Relaxed structures: MoReTe4

In MoReTe4, every Te atom was replaced by S or Se. Each began in the structure of MoReTe4, and the atoms and the lattice relaxed within its symmetry.

MoReTe4 (P-6m2), unstable to distortion according to a learned potential, relaxed in rev-vdW-DF2 (VASP):
{"group": "P-6m2", "cell": {"a": 3.621, "c": 13.848}, "sites": [["Mo", "1b", 0, 0, 0.5], ["Re", "1a", 0, 0, 0], ["Te", "2h", "1/3", "2/3", 0.1224], ["Te", "2i", "2/3", "1/3", 0.3715]]}

MoReS4 (P-6m2), spin-polarized, unstable to distortion according to a learned potential, relaxed in rev-vdW-DF2 (VASP):
{"group": "P-6m2", "cell": {"a": 3.192, "c": 12.222}, "sites": [["Mo", "1b", 0, 0, 0.5], ["Re", "1a", 0, 0, 0], ["S", "2h", "1/3", "2/3", 0.1258], ["S", "2i", "2/3", "1/3", 0.3722]]}

MoReSe4 (P-6m2), spin-polarized, unstable to distortion according to a learned potential, relaxed in rev-vdW-DF2 (VASP):
{"group": "P-6m2", "cell": {"a": 3.318, "c": 13.007}, "sites": [["Mo", "1b", 0, 0, 0.5], ["Re", "1a", 0, 0, 0], ["Se", "2h", "1/3", "2/3", 0.1271], ["Se", "2i", "2/3", "1/3", 0.3713]]}
